Relaxed structures: Ti2MoAu

One point defect at a time was put into Ti2MoAu: Ti vacancy; Au-on-Ti antisite; Au vacancy. The perfect cell has 32 atoms. Its lattice was held, and the atoms relaxed.

Ti2MoAu (Fm-3m), relaxed in PBEsol:
{"group": "Fm-3m", "cell": {"a": 6.301}, "sites": [["Au", "4b", 0, 0, 0.5], ["Mo", "4a", 0, 0, 0], ["Ti", "8c", 0.25, 0.25, 0.25]]}

A neutral Ti vacancy in Ti2MoAu (Fm-3m), 32-atom cell, relaxed in r2SCAN:
{"group": "F-43m", "cell": {"a": 12.698}, "sites": [["Au", "16e", 0.1237, 0.1237, 0.8763], ["Au", "16e", 0.1238, 0.1238, 0.3762], ["Mo", "16e", 0.1242, 0.1242, 0.1242], ["Mo", "16e", 0.1244, 0.1244, 0.6244], ["Ti", "4b", 0, 0, 0.5], ["Ti", "4c", 0.25, 0.25, 0.25], ["Ti", "4d", 0.25, 0.25, 0.75], ["Ti", "24f", 0, 0, 0.2472], ["Ti", "24g", 0.0031, 0.25, 0.25]]}

A neutral Ti vacancy in Ti2MoAu (Fm-3m), 32-atom cell, relaxed in PBEsol:
{"group": "F-43m", "cell": {"a": 12.602}, "sites": [["Au", "16e", 0.1231, 0.1231, 0.8769], ["Au", "16e", 0.124, 0.124, 0.376], ["Mo", "16e", 0.1242, 0.1242, 0.1242], ["Mo", "16e", 0.1244, 0.1244, 0.6244], ["Ti", "4b", 0, 0, 0.5], ["Ti", "4c", 0.25, 0.25, 0.25], ["Ti", "4d", 0.25, 0.25, 0.75], ["Ti", "24f", 0, 0, 0.2476], ["Ti", "24g", 0.0028, 0.25, 0.25]]}

A neutral Au-on-Ti antisite in Ti2MoAu (Fm-3m), 32-atom cell, relaxed in r2SCAN:
{"group": "F-43m", "cell": {"a": 12.698}, "sites": [["Au", "4a", 0, 0, 0], ["Au", "16e", 0.1234, 0.1234, 0.3766], ["Au", "16e", 0.1291, 0.1291, 0.8709], ["Mo", "16e", 0.1239, 0.1239, 0.6239], ["Mo", "16e", 0.1271, 0.1271, 0.1271], ["Ti", "4b", 0, 0, 0.5], ["Ti", "4c", 0.25, 0.25, 0.25], ["Ti", "4d", 0.25, 0.25, 0.75], ["Ti", "24f", 0, 0, 0.2463], ["Ti", "24g", 0.005, 0.25, 0.25]]}

A neutral Au-on-Ti antisite in Ti2MoAu (Fm-3m), 32-atom cell, relaxed in PBEsol:
{"group": "F-43m", "cell": {"a": 12.602}, "sites": [["Au", "4a", 0, 0, 0], ["Au", "16e", 0.1233, 0.1233, 0.3767], ["Au", "16e", 0.1289, 0.1289, 0.8711], ["Mo", "16e", 0.124, 0.124, 0.624], ["Mo", "16e", 0.1274, 0.1274, 0.1274], ["Ti", "4b", 0, 0, 0.5], ["Ti", "4c", 0.25, 0.25, 0.25], ["Ti", "4d", 0.25, 0.25, 0.75], ["Ti", "24f", 0, 0, 0.2461], ["Ti", "24g", 0.0051, 0.25, 0.25]]}

A neutral Au vacancy in Ti2MoAu (Fm-3m), 32-atom cell, relaxed in r2SCAN:
{"group": "Fm-3m", "cell": {"a": 12.698}, "sites": [["Au", "4a", 0, 0, 0], ["Au", "24d", 0, 0.25, 0.25], ["Mo", "8c", 0.25, 0.25, 0.25], ["Mo", "24e", 0, 0, 0.2473], ["Ti", "32f", 0.1189, 0.1189, 0.3811], ["Ti", "32f", 0.126, 0.126, 0.126]]}

A neutral Au vacancy in Ti2MoAu (Fm-3m), 32-atom cell, relaxed in PBEsol:
{"group": "Fm-3m", "cell": {"a": 12.602}, "sites": [["Au", "4a", 0, 0, 0], ["Au", "24d", 0, 0.25, 0.25], ["Mo", "8c", 0.25, 0.25, 0.25], ["Mo", "24e", 0, 0, 0.2473], ["Ti", "32f", 0.1189, 0.1189, 0.3811], ["Ti", "32f", 0.126, 0.126, 0.126]]}
